Trigonal ZrWSiN from first principles

This crystal was built from ZrNbSiN (R3m; itself made from ZrTaCN by substitution) by replacing Nb by V, then replacing V by W.

Structure relaxed by LDA in a DFT program. Relaxed separately: the machine-learned potential PET-OMat-S and r2SCAN.

Computing times, on virtual CPUs of a shared Intel Xeon (Granite Rapids) server
Method | k-points | One run
LDA | 13×13×13 | 2.3 min on 1 CPU
r2SCAN | 13×13×13 | 2.5 min on 1 CPU
PET-OMat-S | n/a | under 1 s on 1 CPU
One run is the wall time to compute the 4-atom cell from scratch, at fixed geometry with those k-points, plus any analysis of its bands, orbitals and charges, which differs between methods.

A machine-learned potential finds that this structure, once disturbed, distorts and gains at least 49 meV per atom. The density of states is a broadened average over interpolated bands, and can be 20% or more from the value at the Fermi level itself. The Fermi velocity is from interpolated bands, which at times puts it 10 to 20% too low.

The crystal is trigonal (R3m). Its primitive cell in fractional coordinates:
a, b, c = 3.169, 3.169, 6.571 Å; α, β, γ = 90°, 103.95°, 120°
N 0.9868 0.4934 0.4801
Si 0.0158 0.0079 0.0237
Zr 0.4524 0.2262 0.6786
W 0.5451 0.7725 0.3176

Property | LDA | PET-OMat-S | r2SCAN
Formation energy (eV/atom) | −0.666 | −0.439 | −0.436
Volume per atom (Å³) | 13.72 | 14.47 | 14.25
Bulk modulus (GPa) | n/a | 167 | n/a
Density of states at E_F (states/eV per atom) | 0.62 | n/a | 0.60
Highest phonon at Γ (cm⁻¹) | 583 | 501 | n/a
Mean Fermi velocity (10⁵ m/s) | 3.5 | n/a | 3.5

It has no band gap in LDA, and the states at the Fermi level are mainly Zr d and W d.

At 0 K, LDA finds no imaginary vibration at the zone centre, though PET-OMat-S finds it unstable, with imaginary vibration in a supercell of 16 atoms (down to 108i cm⁻¹).